Relaxed structures: YCu2Ga2

In YCu2Ga2, every Cu atom was replaced by Mn, Zn or Au. Each began in the structure of YCu2Ga2, and the atoms and the lattice relaxed within its symmetry.

YCu2Ga2 (P4/nmm), relaxed in PBEsol (VASP):
{"group": "P4/nmm", "origin": 2, "cell": {"a": 4.072, "c": 9.945}, "sites": [["Cu", "2a", 0.25, 0.75, 0], ["Cu", "2c", 0.25, 0.25, 0.3654], ["Ga", "2b", 0.25, 0.75, 0.5], ["Ga", "2c", 0.25, 0.25, 0.1294], ["Y", "2c", 0.25, 0.25, 0.7531]]}

YAu2Ga2 (P4/nmm), relaxed in PBEsol (VASP):
{"group": "P4/nmm", "origin": 2, "cell": {"a": 4.25, "c": 10.625}, "sites": [["Au", "2a", 0.25, 0.75, 0], ["Au", "2c", 0.25, 0.25, 0.365], ["Ga", "2b", 0.25, 0.75, 0.5], ["Ga", "2c", 0.25, 0.25, 0.1353], ["Y", "2c", 0.25, 0.25, 0.7521]]}

YAu2Ga2 (P4/nmm), held on the lattice of YCu2Ga2, relaxed in PBEsol (VASP):
{"group": "P4/nmm", "origin": 2, "cell": {"a": 4.072, "c": 9.945}, "sites": [["Au", "2a", 0.25, 0.75, 0], ["Au", "2c", 0.25, 0.25, 0.3674], ["Ga", "2b", 0.25, 0.75, 0.5], ["Ga", "2c", 0.25, 0.25, 0.1365], ["Y", "2c", 0.25, 0.25, 0.7483]]}
